Relaxed structures: Sr4CaZn

Films of Sr4CaZn were cut with (110) or (101) faces. Each has the bulk's composition, and bare surfaces. Indices refer to the conventional cell of the ordered crystal (P4/mmm). The in-plane lattice was held at the bulk's, and all atoms relaxed.

Sr4CaZn (P4/mmm), relaxed in r2SCAN:
{"group": "P4/mmm", "cell": {"a": 4.015, "c": 16.549}, "sites": [["Ca", "1a", 0, 0, 0], ["Sr", "2g", 0, 0, 0.3884], ["Sr", "2h", 0.5, 0.5, 0.1852], ["Zn", "1d", 0.5, 0.5, 0.5]]}

The (110) surface of Sr4CaZn (P4/mmm), 11.1 Å film, relaxed in PBEsol:
24
Lattice="16.0806 0 0 0 5.572 0 0 0 21.3581" pbc="T T F"
Sr 2.888 0 6.35
Sr 13.193 0 6.35
Sr 6.156 2.786 6.515
Sr 9.925 2.786 6.515
Ca 0 2.786 6.654
Zn 8.04 0 6.786
Zn 8.04 2.786 9.14
Ca 0 0 9.28
Sr 6.164 0 9.33
Sr 9.917 0 9.33
Sr 2.962 2.786 9.25
Sr 13.119 2.786 9.25
Sr 6.164 2.786 12.028
Sr 9.917 2.786 12.028
Sr 2.962 0 12.108
Sr 13.119 0 12.108
Ca 0 2.786 12.078
Zn 8.04 0 12.218
Zn 8.04 2.786 14.572
Ca 0 0 14.704
Sr 6.156 0 14.844
Sr 9.925 0 14.844
Sr 2.888 2.786 15.008
Sr 13.193 2.786 15.008

The (110) surface of Sr4CaZn (P4/mmm), 11.1 Å film, relaxed in r2SCAN:
24
Lattice="16.5506 0 0 0 5.6767 0 0 0 21.3581" pbc="T T F"
Sr 2.979 0 6.257
Sr 13.571 0 6.257
Sr 6.361 2.838 6.455
Sr 10.189 2.838 6.455
Ca 0 2.838 6.565
Zn 8.275 0 6.691
Zn 8.275 2.838 9.143
Ca 0 0 9.247
Sr 3.048 2.838 9.219
Sr 13.503 2.838 9.219
Sr 6.383 0 9.302
Sr 10.168 0 9.302
Sr 3.048 0 12.14
Sr 13.503 0 12.14
Ca 0 2.838 12.111
Sr 6.383 2.838 12.056
Sr 10.168 2.838 12.056
Zn 8.275 0 12.215
Zn 8.275 2.838 14.667
Ca 0 0 14.793
Sr 6.361 0 14.903
Sr 10.189 0 14.903
Sr 2.979 2.838 15.102
Sr 13.571 2.838 15.102

The (101) surface of Sr4CaZn (P4/mmm), 11.5 Å film, relaxed in PBEsol:
18
Lattice="16.5563 0 0 0 3.94 0 0 0 23.6085" pbc="T T F"
Sr 2.401 1.97 6.684
Sr 9.317 0 6.768
Ca 15.494 0 7.899
Zn 7.733 1.97 8.593
Sr 5.269 0 9.243
Sr 12.186 1.97 9.261
Sr 1.363 1.97 10.348
Sr 8.819 0 10.75
Ca 14.681 0 11.804
Zn 6.403 1.97 11.804
Sr 3.987 0 12.859
Sr 11.442 1.97 13.26
Sr 0.62 1.97 14.347
Sr 7.537 0 14.366
Zn 5.073 1.97 15.015
Ca 13.868 0 15.709
Sr 3.489 0 16.841
Sr 10.404 1.97 16.925
